Relaxed structures: Pb6CdSnSe8

A uniaxial stress strained Pb6CdSnSe8 along [100]. Positive strain is tensile. Indices refer to the conventional cell of the ordered crystal (P2/m). The atoms and the rest of the lattice relaxed, so that the only stress is the imposed one.

Pb6CdSnSe8 (P2/m), relaxed in HSE06 (VASP):
{"group": "P2/m", "cell": {"a": 7.475, "b": 4.309, "c": 14.269, "beta": 100.08}, "sites": [["Cd", "1e", 0.5, 0.5, 0], ["Pb", "1a", 0, 0, 0], ["Pb", "1f", 0, 0.5, 0.5], ["Pb", "2m", 0.2539, 0, 0.753], ["Pb", "2n", 0.2528, 0.5, 0.2465], ["Se", "2m", 0.1316, 0, 0.3736], ["Se", "2m", 0.3857, 0, 0.1142], ["Se", "2n", 0.1416, 0.5, 0.8801], ["Se", "2n", 0.3811, 0.5, 0.623], ["Sn", "1g", 0.5, 0, 0.5]]}

Pb6CdSnSe8 (P2/m), relaxed in BEEF-vdW (VASP):
{"group": "P2/m", "cell": {"a": 7.606, "b": 4.385, "c": 14.528, "beta": 100.08}, "sites": [["Cd", "1e", 0.5, 0.5, 0], ["Pb", "1a", 0, 0, 0], ["Pb", "1f", 0, 0.5, 0.5], ["Pb", "2m", 0.2536, 0, 0.7527], ["Pb", "2n", 0.2522, 0.5, 0.2461], ["Se", "2m", 0.131, 0, 0.3734], ["Se", "2m", 0.3855, 0, 0.1143], ["Se", "2n", 0.1406, 0.5, 0.8797], ["Se", "2n", 0.3806, 0.5, 0.6231], ["Sn", "1g", 0.5, 0, 0.5]]}

Pb6CdSnSe8 (P2/m), -0.5% uniaxial strain along [100], relaxed in HSE06 (VASP):
{"group": "P2/m", "cell": {"a": 7.438, "b": 4.314, "c": 14.288, "beta": 99.89}, "sites": [["Cd", "1e", 0.5, 0.5, 0], ["Pb", "1a", 0, 0, 0], ["Pb", "1f", 0, 0.5, 0.5], ["Pb", "2m", 0.2539, 0, 0.7529], ["Pb", "2n", 0.2525, 0.5, 0.2463], ["Se", "2m", 0.1315, 0, 0.3736], ["Se", "2m", 0.3855, 0, 0.1143], ["Se", "2n", 0.142, 0.5, 0.8801], ["Se", "2n", 0.3812, 0.5, 0.623], ["Sn", "1g", 0.5, 0, 0.5]]}

Pb6CdSnSe8 (P2/m), -0.5% uniaxial strain along [100], relaxed in PBEsol (GPAW):
{"group": "P2/m", "cell": {"a": 7.344, "b": 4.259, "c": 14.105, "beta": 99.85}, "sites": [["Cd", "1e", 0.5, 0.5, 0], ["Pb", "1a", 0, 0, 0], ["Pb", "1f", 0, 0.5, 0.5], ["Pb", "2m", 0.2531, 0, 0.7513], ["Pb", "2n", 0.2509, 0.5, 0.2441], ["Se", "2m", 0.1321, 0, 0.3733], ["Se", "2m", 0.3868, 0, 0.1131], ["Se", "2n", 0.1418, 0.5, 0.8798], ["Se", "2n", 0.3814, 0.5, 0.6226], ["Sn", "1g", 0.5, 0, 0.5]]}

Pb6CdSnSe8 (P2/m), -0.5% uniaxial strain along [100], relaxed in r2SCAN (VASP):
{"group": "P2/m", "cell": {"a": 7.448, "b": 4.316, "c": 14.311, "beta": 99.92}, "sites": [["Cd", "1e", 0.5, 0.5, 0], ["Pb", "1a", 0, 0, 0], ["Pb", "1f", 0, 0.5, 0.5], ["Pb", "2m", 0.2538, 0, 0.7524], ["Pb", "2n", 0.2518, 0.5, 0.2456], ["Se", "2m", 0.1316, 0, 0.3735], ["Se", "2m", 0.3859, 0, 0.114], ["Se", "2n", 0.1421, 0.5, 0.88], ["Se", "2n", 0.3813, 0.5, 0.6228], ["Sn", "1g", 0.5, 0, 0.5]]}

Pb6CdSnSe8 (P2/m), -0.5% uniaxial strain along [100], relaxed in BEEF-vdW (VASP):
{"group": "P2/m", "cell": {"a": 7.569, "b": 4.39, "c": 14.547, "beta": 99.9}, "sites": [["Cd", "1e", 0.5, 0.5, 0], ["Pb", "1a", 0, 0, 0], ["Pb", "1f", 0, 0.5, 0.5], ["Pb", "2m", 0.2536, 0, 0.7525], ["Pb", "2n", 0.252, 0.5, 0.246], ["Se", "2m", 0.1309, 0, 0.3735], ["Se", "2m", 0.3852, 0, 0.1146], ["Se", "2n", 0.1413, 0.5, 0.8799], ["Se", "2n", 0.3807, 0.5, 0.6232], ["Sn", "1g", 0.5, 0, 0.5]]}

Pb6CdSnSe8 (P2/m), -1% uniaxial strain along [100], relaxed in HSE06 (VASP):
{"group": "P2/m", "cell": {"a": 7.4, "b": 4.319, "c": 14.308, "beta": 99.7}, "sites": [["Cd", "1e", 0.5, 0.5, 0], ["Pb", "1a", 0, 0, 0], ["Pb", "1f", 0, 0.5, 0.5], ["Pb", "2m", 0.2539, 0, 0.7527], ["Pb", "2n", 0.2521, 0.5, 0.2461], ["Se", "2m", 0.1314, 0, 0.3736], ["Se", "2m", 0.3853, 0, 0.1145], ["Se", "2n", 0.1425, 0.5, 0.8802], ["Se", "2n", 0.3813, 0.5, 0.6231], ["Sn", "1g", 0.5, 0, 0.5]]}

Pb6CdSnSe8 (P2/m), -1% uniaxial strain along [100], relaxed in PBEsol (GPAW):
{"group": "P2/m", "cell": {"a": 7.307, "b": 4.263, "c": 14.131, "beta": 99.63}, "sites": [["Cd", "1e", 0.5, 0.5, 0], ["Pb", "1a", 0, 0, 0], ["Pb", "1f", 0, 0.5, 0.5], ["Pb", "2m", 0.2531, 0, 0.7512], ["Pb", "2n", 0.2506, 0.5, 0.244], ["Se", "2m", 0.1321, 0, 0.3733], ["Se", "2m", 0.3866, 0, 0.1132], ["Se", "2n", 0.142, 0.5, 0.8798], ["Se", "2n", 0.3814, 0.5, 0.6226], ["Sn", "1g", 0.5, 0, 0.5]]}

Pb6CdSnSe8 (P2/m), -1% uniaxial strain along [100], relaxed in r2SCAN (VASP):
{"group": "P2/m", "cell": {"a": 7.411, "b": 4.321, "c": 14.332, "beta": 99.72}, "sites": [["Cd", "1e", 0.5, 0.5, 0], ["Pb", "1a", 0, 0, 0], ["Pb", "1f", 0, 0.5, 0.5], ["Pb", "2m", 0.2538, 0, 0.7523], ["Pb", "2n", 0.2515, 0.5, 0.2455], ["Se", "2m", 0.1315, 0, 0.3735], ["Se", "2m", 0.3857, 0, 0.1141], ["Se", "2n", 0.1424, 0.5, 0.8801], ["Se", "2n", 0.3813, 0.5, 0.6228], ["Sn", "1g", 0.5, 0, 0.5]]}

Pb6CdSnSe8 (P2/m), -1% uniaxial strain along [100], relaxed in BEEF-vdW (VASP):
{"group": "P2/m", "cell": {"a": 7.531, "b": 4.396, "c": 14.567, "beta": 99.71}, "sites": [["Cd", "1e", 0.5, 0.5, 0], ["Pb", "1a", 0, 0, 0], ["Pb", "1f", 0, 0.5, 0.5], ["Pb", "2m", 0.2536, 0, 0.7524], ["Pb", "2n", 0.2518, 0.5, 0.2458], ["Se", "2m", 0.1308, 0, 0.3735], ["Se", "2m", 0.385, 0, 0.1148], ["Se", "2n", 0.142, 0.5, 0.8801], ["Se", "2n", 0.3808, 0.5, 0.6232], ["Sn", "1g", 0.5, 0, 0.5]]}

Pb6CdSnSe8 (P2/m), -1.5% uniaxial strain along [100], relaxed in HSE06 (VASP):
{"group": "P2/m", "cell": {"a": 7.363, "b": 4.325, "c": 14.327, "beta": 99.5}, "sites": [["Cd", "1e", 0.5, 0.5, 0], ["Pb", "1a", 0, 0, 0], ["Pb", "1f", 0, 0.5, 0.5], ["Pb", "2m", 0.2539, 0, 0.7525], ["Pb", "2n", 0.2518, 0.5, 0.246], ["Se", "2m", 0.1313, 0, 0.3736], ["Se", "2m", 0.385, 0, 0.1147], ["Se", "2n", 0.143, 0.5, 0.8803], ["Se", "2n", 0.3814, 0.5, 0.6231], ["Sn", "1g", 0.5, 0, 0.5]]}

Pb6CdSnSe8 (P2/m), -1.5% uniaxial strain along [100], relaxed in PBEsol (GPAW):
{"group": "P2/m", "cell": {"a": 7.27, "b": 4.268, "c": 14.156, "beta": 99.4}, "sites": [["Cd", "1e", 0.5, 0.5, 0], ["Pb", "1a", 0, 0, 0], ["Pb", "1f", 0, 0.5, 0.5], ["Pb", "2m", 0.2531, 0, 0.751], ["Pb", "2n", 0.2504, 0.5, 0.2439], ["Se", "2m", 0.132, 0, 0.3733], ["Se", "2m", 0.3865, 0, 0.1133], ["Se", "2n", 0.1423, 0.5, 0.8799], ["Se", "2n", 0.3815, 0.5, 0.6226], ["Sn", "1g", 0.5, 0, 0.5]]}

Pb6CdSnSe8 (P2/m), -1.5% uniaxial strain along [100], relaxed in r2SCAN (VASP):
{"group": "P2/m", "cell": {"a": 7.373, "b": 4.327, "c": 14.353, "beta": 99.51}, "sites": [["Cd", "1e", 0.5, 0.5, 0], ["Pb", "1a", 0, 0, 0], ["Pb", "1f", 0, 0.5, 0.5], ["Pb", "2m", 0.2538, 0, 0.7521], ["Pb", "2n", 0.2512, 0.5, 0.2454], ["Se", "2m", 0.1314, 0, 0.3735], ["Se", "2m", 0.3855, 0, 0.1143], ["Se", "2n", 0.1428, 0.5, 0.8801], ["Se", "2n", 0.3814, 0.5, 0.6228], ["Sn", "1g", 0.5, 0, 0.5]]}

Pb6CdSnSe8 (P2/m), -1.5% uniaxial strain along [100], relaxed in BEEF-vdW (VASP):
{"group": "P2/m", "cell": {"a": 7.493, "b": 4.402, "c": 14.586, "beta": 99.52}, "sites": [["Cd", "1e", 0.5, 0.5, 0], ["Pb", "1a", 0, 0, 0], ["Pb", "1f", 0, 0.5, 0.5], ["Pb", "2m", 0.2536, 0, 0.7523], ["Pb", "2n", 0.2515, 0.5, 0.2457], ["Se", "2m", 0.1308, 0, 0.3736], ["Se", "2m", 0.3848, 0, 0.115], ["Se", "2n", 0.1426, 0.5, 0.8802], ["Se", "2n", 0.381, 0.5, 0.6232], ["Sn", "1g", 0.5, 0, 0.5]]}

Pb6CdSnSe8 (P2/m), -1.5% uniaxial strain along [100], other dimensions held, relaxed in HSE06 (VASP):
{"group": "P2/m", "cell": {"a": 7.363, "b": 4.309, "c": 14.262, "beta": 99.94}, "sites": [["Cd", "1e", 0.5, 0.5, 0], ["Pb", "1a", 0, 0, 0], ["Pb", "1f", 0, 0.5, 0.5], ["Pb", "2m", 0.2537, 0, 0.7523], ["Pb", "2n", 0.2517, 0.5, 0.2457], ["Se", "2m", 0.1313, 0, 0.3737], ["Se", "2m", 0.3848, 0, 0.1149], ["Se", "2n", 0.144, 0.5, 0.8807], ["Se", "2n", 0.3817, 0.5, 0.6231], ["Sn", "1g", 0.5, 0, 0.5]]}

Pb6CdSnSe8 (P2/m), -1.5% uniaxial strain along [100], other dimensions held, relaxed in PBEsol (GPAW):
{"group": "P2/m", "cell": {"a": 7.27, "b": 4.254, "c": 14.072, "beta": 99.93}, "sites": [["Cd", "1e", 0.5, 0.5, 0], ["Pb", "1a", 0, 0, 0], ["Pb", "1f", 0, 0.5, 0.5], ["Pb", "2m", 0.2529, 0, 0.7508], ["Pb", "2n", 0.2502, 0.5, 0.2436], ["Se", "2m", 0.1321, 0, 0.3734], ["Se", "2m", 0.3863, 0, 0.1136], ["Se", "2n", 0.1436, 0.5, 0.8802], ["Se", "2n", 0.382, 0.5, 0.6226], ["Sn", "1g", 0.5, 0, 0.5]]}

Pb6CdSnSe8 (P2/m), -1.5% uniaxial strain along [100], other dimensions held, relaxed in r2SCAN (VASP):
{"group": "P2/m", "cell": {"a": 7.373, "b": 4.312, "c": 14.282, "beta": 99.98}, "sites": [["Cd", "1e", 0.5, 0.5, 0], ["Pb", "1a", 0, 0, 0], ["Pb", "1f", 0, 0.5, 0.5], ["Pb", "2m", 0.2535, 0, 0.7518], ["Pb", "2n", 0.2511, 0.5, 0.245], ["Se", "2m", 0.1315, 0, 0.3736], ["Se", "2m", 0.3853, 0, 0.1146], ["Se", "2n", 0.1439, 0.5, 0.8805], ["Se", "2n", 0.3818, 0.5, 0.6228], ["Sn", "1g", 0.5, 0, 0.5]]}

Pb6CdSnSe8 (P2/m), -1.5% uniaxial strain along [100], other dimensions held, relaxed in BEEF-vdW (VASP):
{"group": "P2/m", "cell": {"a": 7.493, "b": 4.384, "c": 14.52, "beta": 99.92}, "sites": [["Cd", "1e", 0.5, 0.5, 0], ["Pb", "1a", 0, 0, 0], ["Pb", "1f", 0, 0.5, 0.5], ["Pb", "2m", 0.2534, 0, 0.752], ["Pb", "2n", 0.2514, 0.5, 0.2454], ["Se", "2m", 0.1308, 0, 0.3736], ["Se", "2m", 0.3846, 0, 0.1151], ["Se", "2n", 0.1434, 0.5, 0.8805], ["Se", "2n", 0.3813, 0.5, 0.6232], ["Sn", "1g", 0.5, 0, 0.5]]}
